SnGeS2 (P4/nmm)

This crystal was built from SnGeO2 (Aem2; itself made from SnO by substitution) by replacing O by S.

How was it computed?
rev-vdW-DF2: plane-wave DFT (VASP), gave the structure
HSE06@PBE: hybrid DFT (GPAW), at the rev-vdW-DF2 geometry
r2SCAN: meta-GGA DFT (GPAW), at the rev-vdW-DF2 geometry

Computing times, on virtual CPUs of a shared server
Method | k-points | One run
rev-vdW-DF2 (VASP) | 6×6×2 | not given
r2SCAN (GPAW) | 6×6×2 | 6.9 min on 2 CPUs
HSE06@PBE (GPAW) | 3×3×1 | 44 s on 2 CPUs
One run is the wall time to compute the 8-atom cell from scratch, at fixed geometry with those k-points, plus any analysis of its bands, orbitals and charges, which differs between methods.

The cell's proportions changed by 42% as it relaxed. A machine-learned potential finds that this structure, once disturbed, distorts and gains at least 149 meV per atom. The formation energy's elemental references include the S8 molecule. In r2SCAN, the conduction edge lies off the points of symmetry and was only roughly located, which at times puts the electron mass 10% or more off. In r2SCAN, the valence edge lies off the points of symmetry and was only roughly located, which at times puts the hole mass 10% or more off.

Where are the atoms?
The crystal is tetragonal, P4/nmm (No. 129, origin choice 1), with a = 4.758 Å, c = 8.310 Å. Its sites are S 2b (0, 0, 1/2), 2a (0, 0, 0); Ge 2c (1/2, 0, 0.375); Sn 2c (0, 1/2, 0.155). Sn has 4 S at 2.71 Å; Ge has 4 S at 2.60 Å.

What does the calculation predict?
Property | Method and value
Band gap (eV) | rev-vdW-DF2 gives 0.20, HSE06@PBE gives 0.55, r2SCAN gives 0.31
Formation energy (eV/atom) | rev-vdW-DF2 gives −0.312
Volume per atom (Å³) | rev-vdW-DF2 gives 23.52
Harmonic-mean electron mass (m_e) | r2SCAN gives 0.311
Harmonic-mean hole mass (m_e) | r2SCAN gives 0.42
Highest TO phonon at Γ (cm⁻¹) | rev-vdW-DF2 gives 242

What is known of its stability?
The polar vibrations of monochalcogenides of Ge, Sn or Pb are sensitive to the pseudopotential, the basis and, with a narrow gap or none, the k-mesh. Under one functional, two programs can differ on them by tens of cm⁻¹, and even on whether the cell is stable, so a difference between methods needn't come from the functional. At 0 K, rev-vdW-DF2 finds it unstable, with imaginary vibration at the zone centre (down to 57i cm⁻¹).